Relaxed structures from a DFT study of interstitial Cl in WO3 (P21/c)

They can include metastable forms and reference structures, such as a clean host or a free molecule. Learned potentials proposed many of the starting structures, and made any amorphous part.

A periodic cell (ClO120W40, charge +3), relaxed in r2SCAN:
161
Lattice="5.0934 -10.3897 7.7434 -10.3788 -5.1948 -7.7494 5.4774 -10.3897 -7.7316" pbc="T T T"
W -3.669 -14.35 -13.801
O -0.901 -16.527 -11.554
O -3.774 -14.585 -11.638
O -6.254 -11.383 -11.554
O -2.599 -17.991 -10.034
O -2.582 -12.799 -9.952
O 0.005 -18.402 -9.852
W -3.755 -14.157 -9.938
W 1.625 -14.168 -9.885
O 0.047 -13.221 -9.86
O -5.293 -13.199 -9.84
W -1.033 -16.739 -9.651
O -2.245 -20.596 -9.485
O -2.211 -15.394 -9.517
O -7.532 -10.197 -9.474
O -2.24 -10.242 -9.474
W -1.058 -21.987 -9.385
W -6.37 -11.594 -9.39
W -1.031 -11.615 -9.384
O -4.847 -10.598 -9.386
O 0.457 -10.591 -9.373
O -4.801 -15.786 -9.342
O 0.448 -15.797 -9.337
O 1.587 -19.218 -7.803
O -1.322 -17.243 -7.789
O -3.668 -13.994 -7.766
O 1.643 -13.868 -7.849
O -3.706 -8.803 -7.768
O -1.199 -22.377 -7.681
O -6.49 -11.988 -7.686
O -1.143 -12.018 -7.678
O 4.096 -12.034 -7.686
O -6.6 -6.848 -7.626
O 0.002 -15.37 -6.25
W 1.461 -14.312 -6.16
O -0.058 -20.604 -6.089
W 1.431 -19.582 -6.092
O 5.22 -15.395 -6.134
O -5.345 -10.192 -6.085
O -0.045 -10.202 -6.077
O 5.237 -10.209 -6.092
W -3.838 -9.199 -6.062
W 1.456 -9.187 -6.074
O 2.631 -20.953 -5.962
W -1.252 -17.02 -6.003
O 2.647 -15.701 -6.024
W -3.882 -14.299 -6.049
O -2.646 -10.576 -5.975
O 2.639 -10.581 -6.002
O -2.602 -15.725 -5.862
O -7.942 -5.375 -5.928
O 0.324 -17.984 -5.792
O 0.366 -23.175 -5.616
O -4.909 -12.758 -5.642
O 0.404 -12.802 -5.57
O 5.662 -12.783 -5.593
O -4.937 -7.57 -5.64
O 0.387 -7.593 -5.579
W -6.5 -6.623 -5.588
O 2.975 -23.567 -5.492
W -1.192 -22.162 -5.521
O -2.308 -18.361 -5.506
O 2.931 -18.341 -5.52
W 4.107 -16.979 -5.534
O -2.296 -13.164 -5.489
W -1.151 -11.779 -5.506
W 4.112 -11.774 -5.504
W -6.503 -11.749 -5.529
O -2.317 -7.977 -5.504
O 2.974 -7.993 -5.505
W -1.146 -6.615 -5.526
O 2.965 -13.176 -5.448
O -7.599 -8.007 -5.44
O 1.305 -19.728 -3.91
O -0.681 -16.499 -3.894
Cl 0.911 -16.375 -3.852
O -3.979 -14.563 -3.915
O 6.592 -14.628 -3.914
O -3.94 -9.394 -3.919
O 1.37 -9.423 -3.906
O -3.954 -4.281 -3.91
O 4.14 -21.775 -3.795
O 4.082 -16.561 -3.822
O 1.248 -14.828 -3.811
O -6.438 -11.378 -3.819
O -1.124 -11.39 -3.798
O 4.147 -11.365 -3.8
O -1.157 -6.169 -3.826
O -2.734 -17.998 -2.3
O -2.759 -2.393 -2.301
W 1.366 -19.428 -2.176
W 6.67 -19.398 -2.198
O 2.535 -18.044 -2.182
O 7.801 -17.997 -2.212
W -3.923 -14.176 -2.203
W 6.651 -14.201 -2.215
O -2.759 -12.805 -2.218
O 2.498 -12.804 -2.212
W -3.923 -9 -2.204
W 1.391 -9.027 -2.2
O -2.778 -7.605 -2.217
O 2.502 -7.602 -2.212
W 1.366 -3.795 -2.226
O 5.119 -18.391 -2.122
O -5.459 -13.199 -2.092
O -0.158 -13.23 -2.089
O 5.098 -13.2 -2.121
O -0.171 -8.004 -2.13
O -0.164 -2.792 -2.137
O -0.157 -18.368 -2.045
O -2.427 -15.452 -1.826
O -2.434 -5.017 -1.757
O 8.158 -20.6 -1.711
O 2.801 -15.448 -1.709
W 1.394 -14.105 -1.715
O -5.028 -10.596 -1.654
O -2.417 -10.218 -1.742
O 2.878 -10.215 -1.732
W -1.212 -6.444 -1.67
W -1.27 -16.827 -1.578
W 4.055 -16.837 -1.641
O -5.002 -15.78 -1.597
O 5.512 -15.776 -1.633
W -1.243 -11.594 -1.646
W 4.091 -11.601 -1.638
O 0.268 -10.595 -1.635
O 0.252 -5.377 -1.643
O 0.185 -15.76 -1.415
O 6.659 -19.165 -0.031
O -3.864 -13.997 -0.037
O 6.668 -13.967 -0.034
O 1.373 -8.777 -0.035
O -1.371 -6.812 0.037
O 1.398 -3.553 -0.041
O 3.928 -17.213 0.068
O 1.439 -13.851 0.068
O -1.36 -12.005 0.06
O 3.91 -12.018 0.057
O -0.245 -15.377 1.627
O 5.01 -15.392 1.623
O 5.079 -10.206 1.637
O 2.42 -15.759 1.742
W 6.493 -14.378 1.667
O 2.455 -10.561 1.746
O -0.244 -10.198 1.655
W 1.246 -9.183 1.667
W 1.204 -3.975 1.653
O 7.707 -15.757 1.772
O 2.423 -5.363 1.76
W 1.23 -14.419 1.925
O 5.472 -12.778 2.139
O 0.165 -7.583 2.144
O 0.192 -12.778 2.167
W -1.366 -11.781 2.228
W 3.923 -11.774 2.234
O 2.778 -7.976 2.241
O 2.794 -13.175 2.307
O 6.428 -14.607 3.818
O 1.169 -9.413 3.828
O 3.979 -11.336 3.933
W 3.886 -11.581 6.099

A periodic cell (ClO48W16, charge +3), relaxed in r2SCAN:
65
Lattice="0 -10.3897 0 10.5708 0 0.0118 5.0934 -5.1948 7.7434" pbc="T T T"
O 6.572 -3.674 0.04
O 9.255 -6.718 0.069
O 9.256 -1.611 0.11
O 3.973 -1.497 0.073
W 6.406 -8.99 1.647
O 10.266 -10.139 1.68
W 1.249 -9.205 1.698
W 3.836 -6.331 1.679
O 2.32 -5.401 1.717
W 11.638 -3.785 1.685
O 2.382 -10.597 1.792
O 7.649 -10.599 1.762
O 5.009 -10.131 1.766
O 7.662 -5.423 1.791
O 4.927 -4.91 1.785
O 10.248 -4.936 1.768
W 6.655 -3.951 1.765
O 5.512 -7.438 1.927
W 9.06 -11.618 2.12
O 8.129 -8.054 2.099
O 2.802 -2.846 2.094
W 3.946 -11.827 2.196
O 2.971 -8.086 2.219
O 10.848 -7.528 2.161
W 9.257 -6.641 2.21
O 8.127 -2.819 2.218
O 5.507 -2.354 2.179
O 10.746 -2.283 2.166
O 6.528 -9.296 3.83
Cl 3.821 -8.296 3.815
O 3.841 -6.658 3.841
O 11.78 -4.16 3.804
O 3.85 -11.437 3.917
O 9.152 -11.314 3.911
O 11.716 -9.302 3.879
O 9.154 -6.297 3.931
O 6.426 -4.19 3.854
O 7.521 -12.725 5.515
O 4.717 -8.109 5.484
W 11.811 -3.886 5.53
O 10.144 -13.261 5.564
O 12.825 -12.795 5.604
W 6.599 -9.096 5.576
W 11.661 -8.943 5.613
W 6.416 -3.764 5.569
O 4.85 -13.246 5.661
O 10.077 -8.074 5.695
O 7.492 -7.533 5.661
W 9.215 -11.704 5.789
O 12.735 -7.515 5.767
O 13.33 -5.007 5.928
O 10.631 -10.663 6.047
O 5.342 -10.599 5.986
O 7.998 -10.172 5.998
O 13.208 -10.18 6.023
O 10.661 -5.44 5.982
O 7.97 -4.945 6.013
W 14.378 -11.563 6.087
W 9.089 -6.365 6.087
W 14.446 -6.434 6.141
O 5.368 -5.463 6.056
O 11.677 -14.074 7.647
O 6.461 -13.994 7.731
O 8.932 -12.001 7.687
O 6.264 -8.767 7.667

A periodic cell (ClO48W16, charge +3), relaxed in r2SCAN:
65
Lattice="0 -10.3897 0 10.5708 0 0.0118 5.0934 -5.1948 7.7434" pbc="T T T"
O 1.426 -3.599 0.012
O 9.151 -6.816 0.051
O 4.264 -6.385 0.137
O 3.917 -1.651 0.075
O 9.594 -1.267 0.071
O 4.992 -10.021 1.626
O 10.176 -4.949 1.558
O 7.693 -10.665 1.74
W 6.745 -9.15 1.7
W 1.125 -9.006 1.704
O 2.901 -8.193 1.726
W 1.187 -4.106 1.665
W 6.662 -3.683 1.688
O 8.256 -2.858 1.685
O 2.305 -10.725 1.793
O 2.322 -5.507 1.756
O 7.516 -5.472 1.876
O 10.777 -7.495 2.012
O 5.557 -2.283 1.971
W 3.938 -11.4 2.084
O 10.254 -10.11 2.12
O 5.55 -7.527 2.148
W 3.923 -6.779 2.127
W 9.381 -11.747 2.2
W 9.035 -6.428 2.177
O 10.878 -2.374 2.203
O 8.176 -8.067 2.281
O 4.8 -4.768 2.312
O 2.993 -3.001 2.364
Cl 3.913 -3.89 3.293
O 4.03 -11.35 3.837
O 6.424 -9.408 3.815
O 12.047 -9.073 3.797
O 11.639 -4.242 3.824
O 6.792 -3.81 3.808
O 9 -11.73 3.91
O 3.648 -6.628 3.863
O 9.256 -6.154 3.883
O 12.923 -12.845 5.442
W 6.462 -8.991 5.528
O 7.605 -7.604 5.512
W 11.734 -3.808 5.542
O 4.98 -13.201 5.641
W 11.893 -9.052 5.558
O 10.234 -8.024 5.599
O 5.349 -5.389 5.585
W 6.631 -3.848 5.58
O 10.663 -10.606 5.681
O 4.909 -8.044 5.687
O 10.209 -13.222 5.758
O 13.257 -10.269 5.94
O 13.256 -5.03 5.949
O 7.633 -12.789 6.009
O 7.997 -10.189 5.968
O 12.89 -7.614 5.987
O 7.965 -5.069 5.973
W 14.526 -11.698 6.084
W 9.181 -11.549 6.099
O 5.375 -10.595 6.138
W 9.238 -6.536 6.087
W 14.47 -6.386 6.063
O 10.639 -5.411 6.151
O 6.18 -14.289 7.698
O 11.88 -13.974 7.74
O 11.489 -9.108 7.718

A periodic cell (ClO120W40, charge +3), relaxed in r2SCAN:
161
Lattice="5.0934 -10.3897 7.7434 -10.3788 -5.1948 -7.7494 5.4774 -10.3897 -7.7316" pbc="T T T"
W -3.785 -14.227 -13.789
O -3.771 -14.571 -11.673
O -6.367 -11.46 -11.575
O -2.556 -18.018 -10.025
W 1.547 -14.194 -9.962
O 0.028 -18.422 -9.864
W -3.763 -14.214 -9.95
O 0.004 -13.232 -9.882
O -2.608 -12.818 -9.918
O -5.291 -13.225 -9.829
O -2.217 -20.601 -9.566
O -2.216 -15.426 -9.533
O -4.816 -10.635 -9.512
O -7.484 -10.182 -9.509
O -2.22 -10.209 -9.486
W -1.074 -22.012 -9.438
W -1.035 -16.798 -9.426
O -4.825 -15.816 -9.419
O 0.487 -15.808 -9.426
W -6.352 -11.586 -9.425
W -1.087 -11.619 -9.405
O 1.511 -19.285 -7.778
O -3.692 -14.04 -7.784
O 1.532 -13.949 -7.781
O -3.789 -8.89 -7.767
O -1.147 -22.3 -7.703
O -1.143 -17.165 -7.713
O -1.19 -11.961 -7.679
O 4.149 -12.018 -7.685
O -6.392 -11.842 -7.657
O -6.449 -6.788 -7.671
O 5.084 -15.387 -6.153
W 1.451 -19.692 -6.059
O -0.097 -15.335 -6.063
W -3.718 -14.371 -6.064
W 1.375 -14.162 -6.053
O 5.18 -10.206 -6.057
W 1.477 -9.235 -6.056
O 2.539 -21.111 -6.013
O -0.129 -20.57 -5.996
O -2.7 -15.841 -5.995
O 2.492 -15.834 -5.989
O 2.569 -10.667 -6.01
O -0.138 -10.155 -5.988
W -3.67 -8.849 -6.015
O -8.029 -5.478 -5.977
O -2.833 -10.625 -5.937
O 0.345 -23.143 -5.67
O -4.896 -12.737 -5.673
O -5.619 -9.939 -5.655
O -2.155 -7.993 -5.707
O -4.819 -7.451 -5.728
W -6.399 -6.177 -5.666
O 3.01 -23.701 -5.561
W -1.375 -22.065 -5.574
O 2.987 -18.493 -5.567
O -2.214 -18.401 -5.605
O 0.432 -17.963 -5.621
W -1.013 -16.916 -5.554
W 3.875 -16.934 -5.574
O -2.28 -13.223 -5.564
O 3.022 -13.245 -5.569
O 5.724 -12.799 -5.586
O 0.345 -12.727 -5.636
W -6.527 -11.98 -5.604
W -1.326 -11.621 -5.555
O 2.997 -8.06 -5.625
O 0.441 -7.538 -5.585
W -0.945 -6.395 -5.577
W 4.186 -11.803 -5.545
O -7.403 -8.151 -5.458
Cl -6.469 -9.091 -4.592
O 6.601 -14.594 -3.964
O 1.389 -19.761 -3.926
O 4.028 -16.602 -3.855
O -3.923 -14.571 -3.935
O 1.367 -14.579 -3.926
O -6.585 -11.653 -3.863
O 1.409 -9.375 -3.912
O -3.809 -9.261 -3.929
O -6.378 -6.156 -3.903
O -3.883 -4.205 -3.947
O 4.056 -21.855 -3.823
O -1.124 -16.604 -3.829
O -1.252 -11.401 -3.823
O 4.118 -11.421 -3.838
O -1.167 -6.179 -3.847
W 1.35 -19.395 -2.206
W 6.605 -19.419 -2.194
O -2.784 -17.97 -2.172
W -3.946 -14.215 -2.208
W 1.366 -14.202 -2.211
W 6.631 -14.193 -2.237
O -2.797 -12.812 -2.17
O 2.506 -12.797 -2.209
W -3.886 -8.995 -2.172
W 1.329 -9.006 -2.193
O -0.196 -8.012 -2.173
W 1.352 -3.782 -2.22
O -0.191 -2.823 -2.157
O -2.785 -2.406 -2.215
O -0.193 -18.42 -2.12
O 5.074 -18.423 -2.148
O 2.485 -17.992 -2.13
O 7.746 -18.026 -2.096
O -5.485 -13.253 -2.108
O -0.183 -13.229 -2.134
O 5.107 -13.211 -2.131
O -2.78 -7.58 -2.126
O 2.485 -7.609 -2.082
O -5.031 -10.631 -1.843
O 5.544 -21.033 -1.706
O 8.151 -20.608 -1.708
W -1.24 -16.796 -1.659
W 4.05 -16.795 -1.676
O -5.003 -15.829 -1.694
O 0.283 -15.803 -1.65
O 5.572 -15.804 -1.729
O -2.393 -15.403 -1.748
O 2.882 -15.398 -1.733
W -1.253 -11.64 -1.65
W 4.018 -11.597 -1.655
O 0.258 -10.631 -1.718
O -2.411 -10.225 -1.705
O 2.867 -10.206 -1.719
W -1.234 -6.383 -1.667
O 0.303 -5.41 -1.697
O -2.388 -4.988 -1.723
O 6.675 -13.942 -0.068
O 6.566 -19.265 -0.026
O 4.021 -17.127 0.049
O -3.95 -14.024 -0.042
O 1.443 -13.933 -0.027
O 1.216 -8.856 -0.041
O -1.343 -6.804 0.04
O 1.359 -3.623 -0.029
O -1.321 -12.032 0.063
O 3.917 -11.972 0.06
O -0.258 -15.202 1.647
W 1.126 -4.11 1.645
O 2.412 -15.827 1.705
O 5.043 -15.269 1.714
W 1.518 -14.259 1.693
W 6.579 -14.057 1.681
O -0.397 -10.194 1.704
O 4.989 -10.108 1.695
W 1.013 -9.087 1.689
O 2.297 -5.507 1.747
O 7.611 -15.792 1.774
O 2.295 -10.656 1.771
O 5.505 -12.669 2.068
O 2.796 -8.192 2.067
O 0.145 -7.549 2.104
O 2.932 -13.226 2.197
O 0.247 -12.755 2.176
W -1.337 -11.888 2.208
W 3.838 -11.499 2.163
O 6.49 -14.514 3.802
O 1.167 -9.372 3.806
O 3.898 -11.331 3.903
W 3.836 -11.606 6.082

A periodic cell (ClO48W16, atomic moments summing to 0.9 μB), relaxed in r2SCAN:
65
Lattice="0 -10.3897 0 10.5708 0 0.0118 5.0934 -5.1948 7.7434" pbc="T T T"
O 3.992 -6.727 0.039
O 9.246 -6.786 0.079
O 3.995 -1.776 0.082
O 9.266 -1.621 0.07
O 7.728 -10.591 1.72
O 10.279 -10.183 1.729
W 1.197 -9.169 1.684
W 6.595 -9.18 1.7
O 2.421 -5.386 1.683
O 5.009 -4.982 1.673
O 10.313 -4.968 1.704
W 1.272 -3.986 1.667
W 6.497 -3.962 1.675
O 2.385 -10.597 1.791
O 5.069 -10.206 1.788
O 7.697 -5.361 1.754
W 9.223 -11.814 2.227
O 2.786 -7.992 2.169
O 8.087 -7.985 2.211
O 5.475 -7.57 2.151
O 10.761 -7.559 2.167
W 3.935 -6.6 2.205
W 9.208 -6.547 2.229
O 2.806 -2.817 2.236
O 8.081 -2.813 2.217
O 5.475 -2.365 2.185
O 10.784 -2.366 2.195
W 3.903 -11.774 2.254
O 6.528 -9.378 3.844
O 6.385 -4.154 3.798
O 11.829 -4.195 3.821
O 9.166 -11.375 3.934
O 11.76 -9.366 3.851
O 3.889 -6.175 3.912
O 9.22 -6.188 3.933
O 3.893 -11.362 3.959
O 10.252 -13.181 5.54
W 6.391 -3.775 5.512
W 11.79 -3.796 5.529
O 4.876 -13.17 5.585
O 7.59 -12.811 5.575
O 12.891 -12.761 5.581
W 6.494 -8.959 5.555
W 11.735 -8.966 5.563
O 4.924 -7.99 5.58
O 10.18 -7.99 5.609
O 7.646 -7.592 5.588
O 12.868 -7.557 5.568
O 7.858 -5.109 5.762
O 10.797 -5.507 5.948
O 10.657 -10.577 6.047
O 7.961 -10.21 6.032
W 9.153 -11.586 6.062
W 14.422 -11.549 6.119
O 5.365 -10.566 6.086
O 13.247 -10.163 6.069
W 14.428 -6.408 6.102
O 5.348 -5.38 6.06
O 13.294 -4.979 6.062
W 9.211 -6.367 6.167
Cl 8.97 -14.629 7.496
O 6.327 -14.007 7.706
O 11.73 -14.007 7.72
O 11.698 -8.754 7.706
O 6.43 -8.747 7.705

A periodic cell (ClO48W16, charge +2, net moment 1 μB), relaxed in HSE06:
65
Lattice="0 -10.3897 0 10.5708 0 0.0118 5.0934 -5.1948 7.7434" pbc="T T T"
O 3.992 -6.717 0.038
O 4.114 -1.593 0.004
O 9.434 -6.795 0.093
O 9.314 -1.506 0.056
O 2.399 -10.666 1.541
W 1.305 -9.278 1.635
W 6.517 -9.248 1.649
O 7.549 -5.371 1.588
W 1.206 -3.998 1.641
O 7.688 -10.609 1.72
W 6.379 -3.824 1.659
O 4.974 -10.185 1.78
O 10.311 -10.15 1.825
O 2.374 -5.4 1.764
O 10.264 -5.006 1.76
O 4.976 -4.946 1.761
O 2.796 -8.043 2.027
O 8.069 -8.004 1.999
O 2.795 -2.803 2.042
O 5.48 -7.577 2.096
W 8.885 -6.417 2.078
O 8.062 -2.829 2.058
O 10.748 -2.388 2.112
W 3.861 -11.771 2.199
W 9.202 -11.815 2.185
W 3.96 -6.628 2.154
O 5.467 -2.315 2.224
O 10.827 -7.49 2.425
Cl 11.573 -6.713 3.556
O 11.939 -9.459 3.826
O 6.531 -9.323 3.784
O 8.909 -6.205 3.804
O 6.55 -4.179 3.799
O 11.83 -4.047 3.819
O 9.115 -11.492 3.891
O 3.731 -11.439 3.892
O 3.858 -6.317 3.866
O 4.949 -13.189 5.545
W 11.8 -9.108 5.538
W 6.444 -9.003 5.497
O 10.299 -7.973 5.45
W 6.474 -3.857 5.508
W 11.716 -3.781 5.546
O 10.219 -13.169 5.598
O 7.629 -12.873 5.632
O 4.966 -7.983 5.579
O 7.661 -7.682 5.631
O 12.926 -12.854 5.725
O 12.969 -7.732 5.694
O 5.312 -10.585 5.917
O 5.317 -5.38 5.946
O 10.588 -5.383 5.862
O 10.585 -10.566 5.964
O 7.894 -10.279 5.985
W 9.135 -6.449 6.049
O 7.908 -5.095 6.05
O 13.18 -5.109 5.96
W 14.464 -11.669 6.106
W 9.094 -11.606 6.064
O 13.2 -10.319 6.119
W 14.406 -6.415 6.08
O 11.613 -14.134 7.679
O 6.294 -14.016 7.712
O 6.358 -8.898 7.677
O 11.534 -8.767 7.693

A periodic cell (ClO48W16, net moment 1 μB), relaxed in HSE06:
65
Lattice="0 -10.3897 0 10.5708 0 0.0118 5.0934 -5.1948 7.7434" pbc="T T T"
O 4.063 -6.732 0.03
O 9.21 -6.723 0.041
O 3.942 -1.587 0.039
O 9.254 -1.579 0.047
Cl 1.423 -6.155 0.26
W 6.532 -9.237 1.649
W 1.169 -4.025 1.585
O 7.741 -10.573 1.746
O 5.05 -10.248 1.698
O 10.333 -10.234 1.742
W 1.229 -9.192 1.69
O 7.682 -5.368 1.745
O 5.055 -5.037 1.722
W 6.517 -3.983 1.663
O 2.451 -10.526 1.76
O 10.188 -4.916 1.838
O 2.529 -5.264 1.956
O 2.758 -7.937 2.149
O 5.461 -7.642 2.125
O 2.703 -2.766 2.127
O 5.413 -2.43 2.134
O 10.731 -2.432 2.124
W 3.877 -11.821 2.196
W 9.218 -11.817 2.199
O 8.015 -7.973 2.151
O 10.662 -7.627 2.188
W 3.983 -6.623 2.227
W 9.156 -6.595 2.233
O 8.041 -2.786 2.154
O 6.474 -9.375 3.806
O 11.772 -9.35 3.834
O 6.478 -4.158 3.843
O 11.74 -4.154 3.828
O 3.857 -11.453 3.903
O 9.203 -11.462 3.905
O 3.984 -6.28 3.932
O 9.121 -6.234 3.935
W 6.476 -9.007 5.505
W 11.725 -8.961 5.536
O 7.614 -7.62 5.543
W 6.445 -3.782 5.544
W 11.751 -3.841 5.529
O 4.943 -13.169 5.632
O 10.234 -13.189 5.625
O 7.634 -12.831 5.613
O 12.91 -12.84 5.589
O 4.94 -7.993 5.596
O 10.202 -7.987 5.602
O 12.905 -7.622 5.586
O 7.962 -10.228 5.926
O 10.636 -10.564 6.001
O 5.282 -10.545 5.965
O 13.188 -10.231 6.002
O 5.332 -5.372 6.04
O 10.601 -5.389 6.018
O 13.22 -5.075 5.958
O 7.918 -5.045 6.027
W 9.184 -11.609 6.059
W 14.359 -11.59 6.068
W 9.102 -6.396 6.08
W 14.454 -6.426 6.08
O 6.389 -14.085 7.719
O 11.714 -14.065 7.69
O 11.68 -8.82 7.699
O 6.386 -8.645 7.679

A periodic cell (ClO48W16, charge +3), relaxed in DD-RSH-CAM:
65
Lattice="0 -10.3897 0 10.5708 0 0.0118 5.0934 -5.1948 7.7434" pbc="T T T"
O 9.134 -6.702 0.027
O 6.488 -3.958 0.024
O 1.448 -3.733 0.032
O 9.504 -1.168 0.05
O 4.14 -6.328 0.114
O 3.908 -1.531 0.088
O 10.219 -4.997 1.628
O 5.029 -10.044 1.727
W 6.748 -9.165 1.693
W 1.141 -8.998 1.684
W 1.189 -4.129 1.679
W 6.686 -3.65 1.698
O 8.225 -2.777 1.694
O 2.855 -8.137 1.77
O 2.371 -10.671 1.887
O 7.734 -10.613 1.861
O 10.732 -7.554 1.914
O 2.334 -5.481 1.86
O 5.543 -2.304 1.925
O 5.51 -7.526 1.998
O 7.583 -5.4 1.971
W 3.956 -11.401 2.107
O 10.33 -10.159 2.123
W 3.926 -6.766 2.125
O 10.858 -2.4 2.078
W 9.419 -11.737 2.206
O 8.119 -8.012 2.167
W 9.032 -6.427 2.179
O 4.809 -4.761 2.291
O 3.029 -3.015 2.327
Cl 3.928 -3.892 3.252
O 4.045 -11.458 3.829
O 6.399 -9.255 3.819
O 11.959 -9.008 3.821
O 3.753 -6.649 3.834
O 11.616 -4.117 3.825
O 6.733 -3.776 3.819
O 9.109 -11.785 3.889
O 9.274 -6.297 3.865
O 13.044 -12.987 5.513
W 11.92 -9.078 5.547
W 6.468 -8.994 5.527
W 11.741 -3.81 5.537
O 7.744 -7.758 5.609
O 5.185 -5.235 5.596
W 6.647 -3.877 5.559
O 5.092 -13.088 5.74
O 10.491 -10.445 5.723
O 10.357 -13.072 5.817
O 13.102 -10.421 5.808
O 5.058 -7.886 5.76
O 10.362 -7.903 5.759
O 7.811 -10.383 5.86
O 7.812 -5.224 5.854
O 13.08 -5.198 5.855
O 7.773 -12.961 5.992
O 13.042 -7.769 5.978
W 14.523 -11.711 6.075
W 9.159 -11.546 6.107
O 5.208 -10.457 6.058
W 9.236 -6.541 6.108
W 14.447 -6.371 6.071
O 10.472 -5.272 6.074
O 6.252 -14.353 7.72
O 11.879 -14.135 7.738

A periodic cell (ClO48W16, charge +2, net moment 1 μB), relaxed in DD-RSH-CAM:
65
Lattice="0 -10.3897 0 10.5708 0 0.0118 5.0934 -5.1948 7.7434" pbc="T T T"
O 3.958 -6.625 0.012
O 9.252 -1.394 0.033
O 9.474 -6.788 0.081
O 2.461 -10.554 1.568
W 1.275 -9.227 1.641
W 6.539 -9.233 1.643
O 7.652 -5.3 1.597
W 1.244 -4.019 1.639
W 6.386 -3.815 1.635
O 7.741 -10.54 1.825
O 5.041 -10.219 1.799
O 10.359 -10.19 1.847
O 2.48 -5.305 1.8
O 10.344 -5.068 1.796
O 5.057 -4.989 1.785
O 2.75 -7.966 1.996
O 8.039 -7.937 1.963
O 5.441 -7.605 1.988
O 8.02 -2.769 2.012
O 2.738 -2.717 2.014
O 10.698 -2.424 2.009
W 3.956 -6.623 2.149
W 8.923 -6.4 2.115
W 9.211 -11.818 2.178
W 3.843 -11.735 2.199
O 5.411 -2.359 2.183
O 10.777 -7.576 2.48
Cl 11.506 -6.824 3.697
O 6.474 -9.218 3.798
O 8.858 -6.201 3.823
O 6.573 -4.154 3.808
O 11.772 -3.962 3.814
O 9.163 -11.584 3.885
O 3.724 -11.452 3.884
O 11.991 -9.519 3.853
O 3.908 -6.395 3.855
O 10.352 -7.909 5.427
O 5.055 -13.091 5.53
W 11.907 -9.203 5.546
W 6.457 -9.004 5.507
W 6.495 -3.868 5.497
W 11.737 -3.794 5.532
O 10.34 -13.054 5.697
O 7.735 -12.995 5.666
O 13.048 -12.988 5.742
O 5.07 -7.87 5.679
O 13.083 -7.874 5.733
O 7.771 -7.791 5.673
O 10.435 -5.27 5.839
O 13.024 -5.262 5.82
O 5.165 -10.472 5.899
O 7.75 -10.411 5.875
O 10.438 -10.409 5.929
O 5.173 -5.251 5.909
W 9.09 -11.601 6.047
W 14.498 -11.722 6.115
O 13.068 -10.479 6.141
W 9.086 -6.416 6.058
W 14.391 -6.416 6.063
O 7.753 -5.198 6.086
O 11.679 -14.23 7.673
O 6.25 -14.018 7.724
O 6.393 -8.979 7.679
O 11.516 -8.789 7.678
O 9.208 -6.747 7.733

A periodic cell (ClO48W16, charge +1), relaxed in DD-RSH-CAM:
65
Lattice="0 -10.3897 0 10.5708 0 0.0118 5.0934 -5.1948 7.7434" pbc="T T T"
O 4.021 -6.691 0.01
O 4.078 -1.472 0.028
O 9.307 -1.458 0.031
O 9.429 -6.717 0.074
W 6.538 -9.235 1.647
W 1.254 -4.018 1.622
O 2.443 -10.545 1.669
W 1.259 -9.221 1.653
O 2.514 -5.279 1.668
O 7.679 -5.299 1.687
W 6.413 -3.846 1.672
O 7.736 -10.547 1.756
O 10.332 -10.186 1.832
O 5.073 -5.014 1.796
O 10.338 -5.035 1.801
O 5.038 -10.215 1.854
O 2.769 -7.98 1.949
O 8.05 -7.952 1.925
O 8.021 -2.759 2.026
O 2.731 -2.712 1.983
O 5.451 -7.608 2.054
W 3.956 -6.629 2.135
W 8.965 -6.437 2.119
O 10.703 -2.418 2.073
W 9.22 -11.813 2.18
W 3.854 -11.745 2.198
O 5.405 -2.373 2.151
O 10.804 -7.538 2.368
Cl 11.599 -6.723 3.548
O 6.561 -9.251 3.799
O 3.862 -6.367 3.837
O 8.911 -6.307 3.834
O 6.544 -4.11 3.813
O 11.855 -3.987 3.812
O 3.741 -11.514 3.896
O 9.128 -11.537 3.881
O 11.866 -9.422 3.852
W 11.735 -9.068 5.543
W 6.439 -9.011 5.507
W 6.459 -3.848 5.517
W 11.723 -3.803 5.527
O 10.269 -13.153 5.611
O 4.994 -13.15 5.59
O 4.988 -7.956 5.585
O 10.246 -8.007 5.638
O 7.668 -12.926 5.682
O 12.988 -7.798 5.746
O 7.661 -7.721 5.716
O 12.973 -12.937 5.782
O 10.516 -5.354 5.826
O 10.558 -10.568 5.933
O 5.263 -10.548 5.866
O 7.864 -10.329 5.948
O 5.241 -5.345 5.892
O 13.111 -5.197 5.893
W 9.097 -11.616 6.048
O 7.837 -5.147 6.004
W 14.427 -11.642 6.101
O 13.145 -10.373 6.067
W 9.114 -6.448 6.066
W 14.392 -6.436 6.06
O 11.599 -14.209 7.68
O 6.273 -14.084 7.714
O 6.314 -8.932 7.668
O 11.568 -8.857 7.714
